Crystal record: GdCdGa (P63/mmc)

This crystal was derived from GdZnGa (P63/mmc) by replacing Zn by Cd.

Method
Structure relaxed by PBEsol in the program VASP. Also run on that structure: PBEsol+SOC (VASP). Relaxed separately: the machine-learned potential SevenNet-l3i5.

Computing times, on virtual CPUs of a shared Intel Xeon server
Method | k-points | One run
PBEsol (VASP) | 9×9×5 | 3.2 min on 16 CPUs
PBEsol+SOC (VASP) | 9×9×5 | 22 min on 16 CPUs
r2SCAN (VASP) | 9×9×5 | 11 min on 16 CPUs
SevenNet-l3i5 | n/a | under 1 s on 1 CPU
One run is the wall time to compute the 6-atom cell from scratch, at fixed geometry with those k-points, plus any analysis of its bands, orbitals and charges, which differs between methods.

A machine-learned potential finds that this structure, once disturbed, distorts and gains at least 33 meV per atom. PBEsol: Without U the 4f levels lie too near the Fermi level. PBEsol+SOC: Without U the 4f levels lie too near the Fermi level; the spins' axis needn't be the easy one; such a functional's orbital moments tend to be too small, by 30 to 50% in metallic Fe and Co and several times over in CoO; the orbital moments and any gap depend on which of an open shell's states the run finds, which needn't be the lowest. The density of states is a broadened average over interpolated bands, and can be 20% or more from the value at the Fermi level itself. The spins were started parallel, and another order may lie lower.

Properties
Property | Method and value
Formation energy (eV/atom) | PBEsol gives −0.513, SevenNet-l3i5 gives −0.487
Spin moment per atom (μB) | PBEsol gives 2.47, PBEsol+SOC gives 2.45
Volume per atom (Å³) | PBEsol gives 21.95, SevenNet-l3i5 gives 23.08
Bulk modulus (GPa) | SevenNet-l3i5 gives 62
Density of states at E_F (states/eV per atom) | PBEsol gives 0.54, PBEsol+SOC gives 0.64

It has no band gap in PBEsol, and the states at the Fermi level are mainly Gd f and Gd d.

Stability
At 0 K, SevenNet-l3i5 finds it unstable, with imaginary vibration at the zone centre (down to 75i cm⁻¹).

Structure
Hexagonal, P63/mmc (No. 194), with a = 4.640 Å, c = 7.064 Å
Cd 2c (1/3, 2/3, 1/4)
Ga 2d (2/3, 1/3, 1/4)
Gd 2a (0, 0, 0)